Crystal record: InB2N2P (Amm2)

This crystal was modelled from AlB2N2P (Amm2; itself made from BN by substitution) by replacing Al by In.

Method
r2SCAN+rVV10: meta-GGA DFT (our DFT code), gave the structure
PBE0: hybrid DFT (our DFT code), at the r2SCAN+rVV10 geometry
rVV10: plane-wave DFT (our DFT code), relaxed for itself
mBJ: DFT with a model potential (VASP), at the r2SCAN+rVV10 geometry

Computing times, on virtual CPUs of a shared Intel Xeon (Granite Rapids) server
Method | k-points | One run
r2SCAN+rVV10 (our DFT code) | 9×9×4 | 3.1 min on 2 CPUs
r2SCAN+rVV10 (VASP) | 9×9×4 | not given
rVV10 (our DFT code) | 9×9×4 | 2.4 min on 1 CPU
mBJ (VASP) | 9×9×4 | not given
PBE0 (our DFT code) | 5×5×2 | 4.4 min on 2 CPUs
One run is the wall time to compute the 12-atom cell from scratch, at fixed geometry with those k-points, plus any analysis of its bands, orbitals and charges, which differs between methods.

A machine-learned potential finds that this structure, once disturbed, distorts and gains at least 209 meV per atom. The formation energy's elemental references include orthorhombic P.

Structure
Orthorhombic, Amm2 (No. 38), with a = 6.657 Å, b = 3.007 Å, c = 16.576 Å
B 2a (0, 0, 0.9847), 2b (1/2, 0, 0.7037), 2a (0, 0, 0.6614), 2b (1/2, 0, 0.3344)
N 2a (0, 0, 0.1969), 2b (1/2, 0, 0.7908), 2a (0, 0, 0.9008), 2b (1/2, 0, 0.4174)
In 2b (1/2, 0, 0.9981), 2a (0, 0, 0.3214)
P 2a (0, 0, 0.5481), 2b (1/2, 0, 0.1422)

Properties
Property | Method and value
Band gap (eV) | r2SCAN+rVV10 gives 0.86, PBE0 gives 2.13, rVV10 gives 0.54, mBJ gives 1.35
Formation energy (eV/atom) | r2SCAN+rVV10 gives −0.055, rVV10 gives 0.009
Volume per atom (Å³) | r2SCAN+rVV10 gives 13.82, rVV10 gives 14.42
Harmonic-mean electron mass (m_e) | rVV10 gives 0.391, mBJ gives 0.541
Harmonic-mean hole mass (m_e) | mBJ gives 1.50

In r2SCAN+rVV10 the gap is direct; the valence edge is mainly N p and P p.